Relaxed structures: InGaAl2N4

One point defect at a time was put into InGaAl2N4: In-on-Al antisite; In vacancy. The perfect cell has 32 atoms. Its lattice was held, and the atoms relaxed.

A neutral In-on-Al antisite in InGaAl2N4 (P-42m), 32-atom cell, relaxed in PBEsol (VASP):
{"group": "I222", "cell": {"a": 9.092, "b": 9.124, "c": 9.124}, "sites": [["Al", "2a", 0, 0, 0], ["Al", "2b", 0, 0.5, 0.5], ["Al", "2c", 0, 0, 0.5], ["Al", "8k", 0.0004, 0.2468, 0.2537], ["Ga", "8k", 0.2464, 0.0001, 0.7537], ["In", "2d", 0, 0.5, 0], ["In", "8k", 0.2475, 0.2526, 0.4986], ["N", "8k", 0.11, 0.1188, 0.8695], ["N", "8k", 0.1117, 0.383, 0.6324], ["N", "8k", 0.1131, 0.1156, 0.3696], ["N", "8k", 0.1257, 0.3697, 0.1464]]}

A neutral In vacancy in InGaAl2N4 (P-42m), 32-atom cell, spin-polarized, relaxed in PBEsol (VASP):
{"group": "I-42m", "cell": {"a": 9.124, "c": 9.092}, "sites": [["Al", "16j", 0.0037, 0.2482, 0.2484], ["Ga", "8i", 0.247, 0.247, 0.0027], ["In", "2b", 0, 0, 0.5], ["In", "4c", 0, 0.5, 0], ["N", "8i", 0.1336, 0.1336, 0.3646], ["N", "8i", 0.1344, 0.1344, 0.8599], ["N", "16j", 0.1305, 0.3663, 0.6386]]}
